Relaxed structures: CuP2

One point defect at a time was put into CuP2: P vacancy (4-fold site); P vacancy (5-fold site); P-on-Cu antisite. The perfect cell has 24 atoms. Its lattice was held, and the atoms relaxed.

CuP2 (P21/c), relaxed in PBEsol+D4 (our DFT code):
{"group": "P2_1/c", "cell": {"a": 5.704, "b": 4.725, "c": 7.369, "beta": 113.0}, "sites": [["Cu", "4e", 0.1435, 0.5333, 0.4158], ["P", "4e", 0.2421, 0.2241, 0.6952], ["P", "4e", 0.4038, 0.62, 0.0779]]}

A neutral P vacancy (4-fold site) in CuP2 (P21/c), 24-atom cell, relaxed in r2SCAN (our DFT code):
23
Lattice="0 -2.8852 -6.9292 4.7938 5.768 -0.0088 4.7938 -5.768 0.0088" pbc="T T T"
P 6.693 0.768 -6.38
Cu 4.571 -7.572 -6.278
Cu 4.62 -1.808 -6.233
P 8.212 -3.728 -5.713
P 3.507 -3.793 -5.499
P 1.113 -0.733 -4.859
P 5.862 -0.502 -4.812
Cu 6.715 -2.592 -4.43
P 4.193 0.802 -4.108
P 4.364 -5.228 -4.01
Cu 2.237 -2.565 -3.943
Cu 7.406 -0.549 -2.966
P 5.414 -3.611 -2.901
Cu 2.632 -0.357 -2.937
P 5.304 2.22 -2.859
P 3.746 -2.381 -2.115
P 3.801 3.532 -1.88
P 6.143 0.758 -1.422
P 1.517 0.907 -1.339
Cu 4.596 -0.83 -0.723
P 2.947 -3.716 -0.551
Cu 5.135 4.808 -0.556
P 2.907 2.308 -0.267

A neutral P vacancy (4-fold site) in CuP2 (P21/c), 24-atom cell, relaxed in PBEsol+D4 (our DFT code):
23
Lattice="0 -2.8712 -6.7866 4.7246 5.704 0.0063 4.7246 -5.704 -0.0063" pbc="T T T"
P 6.596 0.758 -6.251
Cu 4.473 -7.588 -6.148
Cu 4.602 -1.783 -6.112
P 8.068 -3.858 -5.703
P 3.474 -3.732 -5.397
P 1.154 -0.736 -4.856
P 5.81 -0.517 -4.671
Cu 6.73 -2.584 -4.37
P 4.089 0.715 -3.994
P 4.341 -5.179 -3.945
Cu 2.197 -2.536 -3.897
P 5.396 -3.563 -2.853
Cu 7.299 -0.509 -2.891
Cu 2.552 -0.381 -2.756
P 5.188 2.207 -2.827
P 3.678 -2.381 -2.107
P 3.688 3.503 -1.851
P 6.008 0.75 -1.377
P 1.493 0.95 -1.21
Cu 4.457 -0.809 -0.743
Cu 5.095 4.75 -0.629
P 2.903 -3.702 -0.536
P 2.851 2.428 -0.056

A neutral P vacancy (5-fold site) in CuP2 (P21/c), 24-atom cell, relaxed in r2SCAN (our DFT code):
23
Lattice="0 -2.8852 -6.9292 4.7938 5.768 -0.0088 4.7938 -5.768 0.0088" pbc="T T T"
Cu 4.769 -7.706 -6.45
P 6.548 0.756 -6.481
P 6.697 -4.93 -6.296
Cu 4.332 -1.816 -6.014
P 3.444 -3.833 -5.546
P 8.203 -3.527 -5.421
P 5.928 -6.366 -4.815
P 5.714 -0.441 -4.838
Cu 6.521 -2.455 -4.364
P 4.283 -5.196 -3.962
Cu 2.393 -2.462 -4.037
P 4.216 0.907 -3.891
Cu 7.27 -0.337 -3.1
P 5.337 -3.534 -2.853
Cu 2.623 -0.324 -2.835
P 5.548 2.291 -2.819
P 3.791 -2.245 -1.973
P 6.266 0.767 -1.42
P 1.516 0.996 -1.317
Cu 4.792 3.672 -1.187
P 3.014 -3.697 -0.477
P 3.096 2.315 -0.502
Cu 5.027 -0.952 -0.444

A neutral P vacancy (5-fold site) in CuP2 (P21/c), 24-atom cell, relaxed in PBEsol+D4 (our DFT code):
23
Lattice="0 -2.8712 -6.7866 4.7246 5.704 0.0063 4.7246 -5.704 -0.0063" pbc="T T T"
P 6.419 0.774 -6.358
Cu 4.74 -7.681 -6.324
P 6.604 -4.905 -6.208
Cu 4.346 -1.819 -5.923
P 3.417 -3.822 -5.458
P 8.085 -3.493 -5.33
P 1.138 -0.643 -4.719
P 5.631 -0.416 -4.695
Cu 6.4 -2.441 -4.324
Cu 2.396 -2.464 -3.983
P 4.203 -5.204 -3.866
P 4.116 0.895 -3.761
Cu 7.162 -0.418 -2.938
P 5.258 -3.525 -2.816
Cu 2.541 -0.366 -2.757
P 5.458 2.313 -2.737
P 3.707 -2.244 -1.947
P 6.125 0.773 -1.34
P 1.507 0.966 -1.266
Cu 4.72 3.857 -1.202
Cu 4.935 -0.979 -0.471
P 3.123 2.308 -0.533
P 2.965 -3.667 -0.423

A neutral P-on-Cu antisite in CuP2 (P21/c), 24-atom cell, relaxed in r2SCAN (our DFT code):
24
Lattice="0 -2.8852 -6.9292 4.7938 5.768 -0.0088 4.7938 -5.768 0.0088" pbc="T T T"
P 4.904 -3.939 -6.903
Cu 4.752 -1.696 -6.603
Cu 4.608 -7.534 -6.47
P 6.602 0.678 -6.419
P 6.605 -4.968 -6.174
P 8.289 -3.653 -5.586
P 3.4 -4.003 -5.362
P 5.811 -0.645 -4.867
P 5.819 -6.485 -4.814
Cu 2.268 -2.505 -4.087
P 4.238 0.716 -4.076
Cu 7.01 -2.528 -4.033
P 4.261 -5.299 -3.83
P 5.326 2.32 -3.03
P 5.36 -3.594 -2.948
Cu 7.246 -0.423 -2.859
Cu 2.646 -0.335 -2.901
P 3.716 -2.303 -2.334
P 3.694 3.516 -2.081
P 6.183 1.048 -1.5
P 1.363 0.846 -1.382
P 3.023 -3.556 -0.7
Cu 4.994 4.701 -0.574
P 2.931 2.136 -0.545

A neutral P-on-Cu antisite in CuP2 (P21/c), 24-atom cell, relaxed in PBEsol (VASP):
24
Lattice="0 -2.8836 -6.8557 4.7644 5.7425 0.0006 4.7644 -5.7425 -0.0006" pbc="T T T"
Cu 4.676 -1.917 -6.428
P 6.555 0.728 -6.37
Cu 4.647 -7.484 -6.341
P 6.645 -4.974 -6.13
P 8.287 -3.638 -5.506
P 3.429 -3.824 -5.448
P 5.804 -0.647 -4.818
P 5.784 -6.378 -4.696
Cu 2.15 -2.514 -4.093
Cu 7.014 -2.489 -3.995
P 4.21 0.668 -3.988
P 4.191 -5.135 -3.836
P 5.352 -3.512 -2.908
Cu 2.566 -0.353 -2.859
P 5.295 2.264 -2.933
Cu 7.214 -0.378 -2.814
P 3.575 -2.342 -2.353
P 3.674 3.5 -2.052
P 6.128 0.995 -1.372
P 1.339 0.865 -1.349
P 3.023 -3.547 -0.632
Cu 4.93 4.713 -0.577
P 2.952 2.104 -0.503
P 4.906 -1.308 -0.267

A neutral P-on-Cu antisite in CuP2 (P21/c), 24-atom cell, relaxed in PBEsol+D4 (our DFT code):
24
Lattice="0 -2.8712 -6.7866 4.7246 5.704 0.0063 4.7246 -5.704 -0.0063" pbc="T T T"
Cu 4.626 -7.452 -6.258
Cu 4.637 -1.938 -6.337
P 6.495 0.727 -6.304
P 6.591 -4.941 -6.096
P 8.227 -3.619 -5.459
P 3.387 -3.758 -5.414
P 5.761 -0.651 -4.755
P 5.729 -6.314 -4.646
Cu 2.088 -2.499 -4.065
Cu 6.974 -2.472 -3.965
P 4.166 0.646 -3.935
P 4.134 -5.071 -3.81
P 5.322 -3.478 -2.884
P 5.257 2.219 -2.875
Cu 2.523 -0.36 -2.827
Cu 7.159 -0.382 -2.774
P 3.531 -2.326 -2.347
P 3.648 3.47 -2.033
P 1.328 0.856 -1.325
P 6.1 0.962 -1.315
P 3.027 -3.515 -0.609
Cu 4.887 4.684 -0.58
P 2.942 2.083 -0.487
P 4.85 -1.326 -0.337
